Relaxed structures: TaS2

Superlattices of TaS2 and TaSe2 were built with (0001) interfaces. Each has n planes of S and then n of Se, and n was varied. Each stands free: its atoms and lattice relaxed, so the two kinds of layer share one in-plane lattice. The two pure crystals are given unstrained, in the same structure.

TaSeS (R3m), 2 + 2 superlattice, relaxed in r2SCAN+D3(BJ) (VASP):
{"group": "R3m", "cell": {"a": 3.424, "c": 36.99}, "sites": [["S", "3a", 0, 0, 0.3755], ["S", "3a", 0, 0, 0.7895], ["Se", "3a", 0, 0, 0.206], ["Se", "3a", 0, 0, 0.629], ["Ta", "3a", 0, 0, 0.0825], ["Ta", "3a", 0, 0, 0.9175]]}

TaSeS (R3m), 2 + 2 superlattice, relaxed in rev-vdW-DF2 (VASP):
{"group": "R3m", "cell": {"a": 3.404, "c": 37.028}, "sites": [["S", "3a", 0, 0, 0.3745], ["S", "3a", 0, 0, 0.7901], ["Se", "3a", 0, 0, 0.2053], ["Se", "3a", 0, 0, 0.6302], ["Ta", "3a", 0, 0, 0.0822], ["Ta", "3a", 0, 0, 0.9178]]}

TaSeS (R-3m), 4 + 4 superlattice, relaxed in r2SCAN+D3(BJ) (VASP):
{"group": "R-3m", "cell": {"a": 3.422, "c": 74.177}, "sites": [["S", "6c", 0, 0, 0.3138], ["S", "6c", 0, 0, 0.3932], ["Se", "6c", 0, 0, 0.1014], ["Se", "6c", 0, 0, 0.1871], ["Ta", "6c", 0, 0, 0.0397], ["Ta", "6c", 0, 0, 0.4572]]}

TaSeS (R-3m), 4 + 4 superlattice, relaxed in rev-vdW-DF2 (VASP):
{"group": "R-3m", "cell": {"a": 3.401, "c": 74.359}, "sites": [["S", "6c", 0, 0, 0.3143], ["S", "6c", 0, 0, 0.3933], ["Se", "6c", 0, 0, 0.101], ["Se", "6c", 0, 0, 0.1867], ["Ta", "6c", 0, 0, 0.0395], ["Ta", "6c", 0, 0, 0.4572]]}

TaSe2 (R-3m), relaxed in r2SCAN+D3(BJ) (VASP):
{"group": "R-3m", "cell": {"a": 3.484, "c": 38.1}, "sites": [["Se", "6c", 0, 0, 0.2079], ["Se", "6c", 0, 0, 0.373], ["Ta", "6c", 0, 0, 0.0825]]}

TaSe2 (R-3m), relaxed in rev-vdW-DF2 (VASP):
{"group": "R-3m", "cell": {"a": 3.465, "c": 38.158}, "sites": [["Se", "6c", 0, 0, 0.2072], ["Se", "6c", 0, 0, 0.3719], ["Ta", "6c", 0, 0, 0.0823]]}
